Relaxed structures: Au3Ag4

In Au3Ag4, every Ag atom was replaced by Li, Mg, Cd or Hg. Each began in the structure of Au3Ag4, and the atoms and the lattice relaxed within its symmetry.

Au3Li4 (Immm), relaxed in PBEsol (VASP):
{"group": "Immm", "cell": {"a": 2.773, "b": 3.719, "c": 19.855}, "sites": [["Au", "2a", 0, 0, 0], ["Au", "4i", 0, 0, 0.1474], ["Li", "4i", 0, 0, 0.2868], ["Li", "4i", 0, 0, 0.4278]]}

Au3Mg4 (I4/mmm), relaxed in r2SCAN (VASP):
{"group": "I4/mmm", "cell": {"a": 3.365, "c": 22.167}, "sites": [["Au", "2a", 0, 0, 0], ["Au", "4e", 0, 0, 0.1441], ["Mg", "4e", 0, 0, 0.2933], ["Mg", "4e", 0, 0, 0.43]]}

Au3Mg4 (I4/mmm), relaxed in PBEsol (VASP):
{"group": "I4/mmm", "cell": {"a": 3.36, "c": 22.054}, "sites": [["Au", "2a", 0, 0, 0], ["Au", "4e", 0, 0, 0.1436], ["Mg", "4e", 0, 0, 0.2933], ["Mg", "4e", 0, 0, 0.43]]}

Au3Cd4 (started in Immm), unstable to distortion according to a learned potential, relaxed in PBEsol (VASP):
{"group": "I4/mmm", "cell": {"a": 3.494, "c": 21.394}, "sites": [["Au", "2a", 0, 0, 0], ["Au", "4e", 0, 0, 0.1428], ["Cd", "4e", 0, 0, 0.2886], ["Cd", "4e", 0, 0, 0.4294]]}

Au3Hg4 (I4/mmm), unstable to distortion according to a learned potential, relaxed in PBEsol (VASP):
{"group": "I4/mmm", "cell": {"a": 3.693, "c": 20.263}, "sites": [["Au", "2a", 0, 0, 0], ["Au", "4e", 0, 0, 0.1394], ["Hg", "4e", 0, 0, 0.2859], ["Hg", "4e", 0, 0, 0.4287]]}

Au3Mg4 (Immm), held on the lattice of Au3Ag4, relaxed in r2SCAN (VASP):
{"group": "Immm", "cell": {"a": 2.902, "b": 4.125, "c": 20.328}, "sites": [["Au", "2a", 0, 0, 0], ["Au", "4i", 0, 0, 0.1492], ["Mg", "4i", 0, 0, 0.29], ["Mg", "4i", 0, 0, 0.4294]]}

Au3Mg4 (Immm), held on the lattice of Au3Ag4, relaxed in PBEsol (VASP):
{"group": "Immm", "cell": {"a": 2.859, "b": 4.081, "c": 20.07}, "sites": [["Au", "2a", 0, 0, 0], ["Au", "4i", 0, 0, 0.1478], ["Mg", "4i", 0, 0, 0.2896], ["Mg", "4i", 0, 0, 0.4293]]}
